Computed properties of IrRuSi2 (Pmn21)

This crystal was modelled from IrNiSi2 (Pmn21; itself made from NiSi by substitution) by replacing Ni by Ru.

How was it computed?
PBE: plane-wave DFT (VASP), gave the structure

Computing times, on virtual CPUs of a shared server
Method | k-points | One run
PBE (VASP) | 11×8×7 | 2.3 min on 1 CPU
SCAN (VASP) | 11×8×7 | 4 min on 4 CPUs
One run is the wall time to compute the 8-atom cell from scratch, at fixed geometry with those k-points, plus any analysis of its bands, orbitals and charges, which differs between methods.

The cell's proportions changed by 27% as it relaxed. The density of states is a broadened average over interpolated bands, and can be 20% or more from the value at the Fermi level itself.

Where are the atoms?
data_IrRuSi2
_symmetry_space_group_name_H-M 'Pmn21'
_symmetry_Int_Tables_number 31
_cell_length_a 2.997
_cell_length_b 5.744
_cell_length_c 6.433
_cell_angle_alpha 90
_cell_angle_beta 90
_cell_angle_gamma 90
loop_
_atom_site_label
_atom_site_fract_x
_atom_site_fract_y
_atom_site_fract_z
Si1 0 0.9329 0.447
Si2 0 0.4392 0.051
Ru1 0 0.2588 0.7037
Ir1 0 0.7594 0.7982

What does the calculation predict?
Formation energy (eV/atom): PBE gives −0.652
Volume per atom (Å³): PBE gives 13.84
Density of states at E_F (states/eV per atom): PBE gives 0.32

It has no band gap in PBE, and the states at the Fermi level are mainly Ru d and Ir d. The machine-learned potential SevenNet-0 has no result, as it relaxes the crystal to another structure.